Relaxed structures: HfZrN2

Biaxial strain was applied to HfZrN2 in the (010) plane. Positive strain is tensile. Indices refer to the conventional cell of the ordered crystal (C2/m). On the cubic axes of the simpler crystal in which Zr and Hf aren't told apart, (010) is of the type {110}. The atoms and the rest of the lattice relaxed, so that the only stress is the imposed one.

HfZrN2 (C2/m), +0.8% biaxial strain in the (010) plane, relaxed in PBEsol (VASP):
{"group": "C2/m", "cell": {"a": 10.686, "b": 3.176, "c": 5.598, "beta": 100.12}, "sites": [["Hf", "4i", 0.1237, 0.5, 0.8725], ["N", "2a", 0, 0, 0], ["N", "2d", 0, 0.5, 0.5], ["N", "4i", 0.2486, 0, 0.7625], ["Zr", "4i", 0.1272, 0, 0.3779]]}

HfZrN2 (C2/m), +1.6% biaxial strain in the (010) plane, relaxed in PBEsol (VASP):
{"group": "C2/m", "cell": {"a": 10.77, "b": 3.159, "c": 5.642, "beta": 100.12}, "sites": [["Hf", "4i", 0.1236, 0.5, 0.8723], ["N", "2a", 0, 0, 0], ["N", "2d", 0, 0.5, 0.5], ["N", "4i", 0.2486, 0, 0.763], ["Zr", "4i", 0.1274, 0, 0.3781]]}

HfZrN2 (C2/m), +2.4% biaxial strain in the (010) plane, relaxed in PBEsol (VASP):
{"group": "C2/m", "cell": {"a": 10.855, "b": 3.144, "c": 5.686, "beta": 100.12}, "sites": [["Hf", "4i", 0.1235, 0.5, 0.8722], ["N", "2a", 0, 0, 0], ["N", "2d", 0, 0.5, 0.5], ["N", "4i", 0.2487, 0, 0.7636], ["Zr", "4i", 0.1276, 0, 0.3785]]}

HfZrN2 (C2/m), +2.4% biaxial strain in the (010) plane, other dimensions held, relaxed in PBEsol (VASP):
{"group": "C2/m", "cell": {"a": 10.855, "b": 3.193, "c": 5.686, "beta": 100.12}, "sites": [["Hf", "4i", 0.1237, 0.5, 0.8724], ["N", "2a", 0, 0, 0], ["N", "2d", 0, 0.5, 0.5], ["N", "4i", 0.2485, 0, 0.7634], ["Zr", "4i", 0.1274, 0, 0.3782]]}
